Relaxed structures: CrCl3

In CrCl3, every Cr atom was replaced by Ti, V or Mn. Each began in the structure of CrCl3, and the atoms and the lattice relaxed within its symmetry.

TiCl3 (R-3), spin-polarized, relaxed in rev-vdW-DF2 (VASP):
{"group": "R-3", "cell": {"a": 5.956, "c": 17.465}, "sites": [["Cl", "18f", 0.0003, 0.6593, 0.9197], ["Ti", "6c", 0, 0, 0.3334]]}

VCl3 (R-3), spin-polarized, relaxed in rev-vdW-DF2 (VASP):
{"group": "R-3", "cell": {"a": 5.935, "c": 17.178}, "sites": [["Cl", "18f", 0.0002, 0.3468, 0.9209], ["V", "6c", 0, 0, 0.3333]]}

VCl3 (R-3), held on the lattice of CrCl3, spin-polarized, relaxed in rev-vdW-DF2 (VASP):
{"group": "R-3", "cell": {"a": 5.948, "c": 17.098}, "sites": [["Cl", "18f", 0.0003, 0.653, 0.9207], ["V", "6c", 0, 0, 0.3333]]}
